Tetragonal Zr4CoGa from first principles

The starting structure is a calculated one from the Alexandria database (agm003745694).

Method
The geometry is from r2SCAN (our DFT code, 500 eV cutoff) under symmetry constraints. Single-point runs followed with the hybrid HSE06 (our DFT code). Values from PBEsol (our DFT code) and the machine-learned potential PET-OMat-S follow a separate relaxation.

Computing times, on virtual CPUs of a shared AMD EPYC server
Method | k-points | One run
r2SCAN (our DFT code) | 5×5×6 | 54 s on 1 CPU
r2SCAN (VASP) | 5×5×6 | not given
PBEsol (our DFT code) | 5×5×6 | 45 s on 1 CPU
r2SCAN+rVV10 (our DFT code) | 5×5×6 | 39 s on 6 CPUs
HSE06 (our DFT code) | 5×5×6 | 63 s on 8 CPUs
HSE12s (our DFT code) | 5×5×6 | 69 s on 8 CPUs
PET-OMat-S | n/a | under 1 s on 1 CPU
One run is the wall time to compute the 12-atom cell from scratch, at fixed geometry with those k-points, plus any analysis of its bands, orbitals and charges, which differs between methods.

The properties listed below are for a state with no moment on Co. HSE06 tends to make a metal's bands too wide and its moments too large, so a GGA is often nearer to measurement. The density of states is a broadened average over interpolated bands, and can be 20% or more from the value at the Fermi level itself.

Structure
data_Zr4CoGa
_symmetry_space_group_name_H-M 'P4/mcc'
_symmetry_Int_Tables_number 124
_cell_length_a 6.544
_cell_length_b 6.544
_cell_length_c 5.455
_cell_angle_alpha 90
_cell_angle_beta 90
_cell_angle_gamma 90
loop_
_atom_site_label
_atom_site_fract_x
_atom_site_fract_y
_atom_site_fract_z
Co1 0 0 0.25
Ga1 0.5 0.5 0.25
Zr1 0.1508 0.3235 0

Stability
At 0 K, PET-OMat-S finds almost no stiffness against one strain.

Properties
Property | r2SCAN | HSE06 | PBEsol | PET-OMat-S
Formation energy (eV/atom) | −0.332 | n/a | −0.376 | −0.356
Volume per atom (Å³) | 19.47 | n/a | 18.79 | 19.46
Bulk modulus (GPa) | n/a | n/a | 118 | n/a
Density of states within 0.4 eV of E_F (states/eV per atom) | 1.19 | 0.97 | 1.26 | n/a
Highest phonon at Γ (cm⁻¹) | n/a | n/a | 227 | 212

It has no band gap in r2SCAN, and the states at the Fermi level are mainly Zr d. It has none in HSE06 or HSE12s either.